Relaxed structures: Tl3AsSe3

Hydrostatic pressure was applied to Tl3AsSe3. The atoms and the lattice relaxed at each pressure.

Tl3AsSe3 (R3m), relaxed in MS2 (VASP):
{"group": "R3m", "cell": {"a": 9.887, "c": 7.131}, "sites": [["As", "3a", 0, 0, 0.6949], ["Se", "9b", 0.2077, 0.4154, 0.5108], ["Tl", "9b", 0.2048, 0.4097, 0.9539]]}

Tl3AsSe3 (R3m), at 1 GPa, relaxed in r2SCAN (VASP):
{"group": "R3m", "cell": {"a": 9.914, "c": 7.107}, "sites": [["As", "3a", 0, 0, 0.696], ["Se", "9b", 0.2079, 0.4157, 0.5104], ["Tl", "9b", 0.2043, 0.4086, 0.9539]]}

Tl3AsSe3 (R3m), at 1 GPa, relaxed in WC (GPAW):
{"group": "R3m", "cell": {"a": 9.607, "c": 7.0}, "sites": [["As", "3a", 0, 0, 0.6899], ["Se", "9b", 0.2039, 0.4079, 0.5128], ["Tl", "9b", 0.2076, 0.4151, 0.9536]]}

Tl3AsSe3 (R3m), at 1 GPa, relaxed in MS2 (VASP):
{"group": "R3m", "cell": {"a": 9.736, "c": 7.06}, "sites": [["As", "3a", 0, 0, 0.6921], ["Se", "9b", 0.2063, 0.4127, 0.5109], ["Tl", "9b", 0.2071, 0.4141, 0.9547]]}

Tl3AsSe3 (R3m), at 1 GPa, relaxed in PBE (CP2K):
{"group": "R3m", "cell": {"a": 10.026, "c": 7.164}, "sites": [["As", "3a", 0, 0, 0.6957], ["Se", "9b", 0.2075, 0.4151, 0.5108], ["Tl", "9b", 0.2035, 0.4069, 0.9536]]}

Tl3AsSe3 (R3m), at 2 GPa, relaxed in r2SCAN (VASP) (doubtful):
{"group": "R3m", "cell": {"a": 9.79, "c": 7.043}, "sites": [["As", "3a", 0, 0, 0.6937], ["Se", "9b", 0.2068, 0.4136, 0.5103], ["Tl", "9b", 0.206, 0.4119, 0.9548]]}

Tl3AsSe3 (R3m), at 2 GPa, relaxed in WC (GPAW):
{"group": "R3m", "cell": {"a": 9.51, "c": 6.945}, "sites": [["As", "3a", 0, 0, 0.6878], ["Se", "9b", 0.2031, 0.4062, 0.5129], ["Tl", "9b", 0.2086, 0.4173, 0.9541]]}

Tl3AsSe3 (R3m), at 2 GPa, relaxed in MS2 (VASP):
{"group": "R3m", "cell": {"a": 9.621, "c": 7.002}, "sites": [["As", "3a", 0, 0, 0.69], ["Se", "9b", 0.2053, 0.4106, 0.5111], ["Tl", "9b", 0.2084, 0.4168, 0.9552]]}

Tl3AsSe3 (R3m), at 2 GPa, relaxed in PBE (CP2K):
{"group": "R3m", "cell": {"a": 9.874, "c": 7.085}, "sites": [["As", "3a", 0, 0, 0.6922], ["Se", "9b", 0.2062, 0.4124, 0.5105], ["Tl", "9b", 0.2055, 0.4109, 0.9551]]}

Tl3AsSe3 (R3m), at 3 GPa, relaxed in r2SCAN (VASP) (doubtful):
{"group": "R3m", "cell": {"a": 9.688, "c": 6.991}, "sites": [["As", "3a", 0, 0, 0.6919], ["Se", "9b", 0.2059, 0.4118, 0.5104], ["Tl", "9b", 0.2072, 0.4144, 0.9553]]}

Tl3AsSe3 (R3m), at 3 GPa, relaxed in WC (GPAW):
{"group": "R3m", "cell": {"a": 9.429, "c": 6.897}, "sites": [["As", "3a", 0, 0, 0.6861], ["Se", "9b", 0.2024, 0.4048, 0.5132], ["Tl", "9b", 0.2094, 0.4188, 0.9545]]}

Tl3AsSe3 (R3m), at 3 GPa, relaxed in MS2 (VASP):
{"group": "R3m", "cell": {"a": 9.53, "c": 6.947}, "sites": [["As", "3a", 0, 0, 0.6882], ["Se", "9b", 0.2045, 0.4089, 0.5113], ["Tl", "9b", 0.2093, 0.4185, 0.9556]]}

Tl3AsSe3 (R3m), at 3 GPa, relaxed in PBE (CP2K):
{"group": "R3m", "cell": {"a": 9.755, "c": 7.024}, "sites": [["As", "3a", 0, 0, 0.6898], ["Se", "9b", 0.2052, 0.4104, 0.5105], ["Tl", "9b", 0.2069, 0.4137, 0.9559]]}
